Relaxed structures: FeCoPd

Films of FeCoPd with (110) faces were cut to different thicknesses. Each has the bulk's composition, and bare surfaces. The in-plane lattice was held at the bulk's, and all atoms relaxed.

FeCoPd (I4mm), spin-polarized, relaxed in PBEsol (GPAW):
{"group": "I4mm", "cell": {"a": 2.691, "c": 10.258}, "sites": [["Co", "2a", 0, 0, 0.678], ["Fe", "2a", 0, 0, 0.3213], ["Pd", "2a", 0, 0, 0.0007]]}

The (110) surface of FeCoPd (I4mm), 3.9 Å film, spin-polarized, relaxed in PBEsol (GPAW):
6
Lattice="3.8061 0 0 -1.9031 5.1295 0 0 0 14.9409" pbc="T T F"
Fe 1.903 3.336 6.536
Pd 0 5.104 6.489
Co 0 1.819 6.718
Co 1.903 1.819 8.223
Fe 0 3.336 8.405
Pd 1.903 5.104 8.451

The (110) surface of FeCoPd (I4mm), 5.8 Å film, spin-polarized, relaxed in PBEsol (GPAW):
9
Lattice="3.8061 0 0 -1.9031 5.1295 0 0 0 16.8817" pbc="T T F"
Pd 1.903 0.029 6.468
Fe 1.903 3.262 6.596
Co 0 1.845 6.765
Co 1.903 1.742 8.441
Fe 0 3.414 8.441
Pd 1.903 5.091 8.441
Co 0 1.845 10.117
Fe 1.903 3.262 10.286
Pd 1.903 0.029 10.414

The (110) surface of FeCoPd (I4mm), 7.8 Å film, spin-polarized, relaxed in PBEsol (GPAW):
12
Lattice="3.8061 0 0 -1.9031 5.1295 0 0 0 18.8226" pbc="T T F"
Pd 1.903 0.031 6.508
Fe 1.903 3.267 6.618
Co 0 1.846 6.752
Pd 1.903 5.113 8.428
Co 1.903 1.79 8.47
Fe 0 3.342 8.469
Co 0 1.79 10.352
Fe 1.903 3.342 10.353
Pd 0 5.113 10.394
Co 1.903 1.846 12.07
Fe 0 3.267 12.204
Pd 0 0.031 12.315

The (110) surface of FeCoPd (I4mm), 9.7 Å film, spin-polarized, relaxed in PBEsol (GPAW):
15
Lattice="3.8061 0 0 -1.9031 5.1295 0 0 0 20.7635" pbc="T T F"
Pd 1.903 0.015 6.523
Fe 1.903 3.285 6.618
Co 0 1.846 6.782
Co 1.903 1.805 8.434
Fe 0 3.351 8.507
Pd 1.903 5.108 8.462
Pd 1.903 0.018 10.382
Co 0 1.815 10.382
Fe 1.903 3.252 10.382
Co 1.903 1.805 12.329
Fe 0 3.351 12.257
Pd 1.903 5.108 12.301
Co 0 1.846 13.982
Fe 1.903 3.285 14.146
Pd 1.903 0.015 14.24
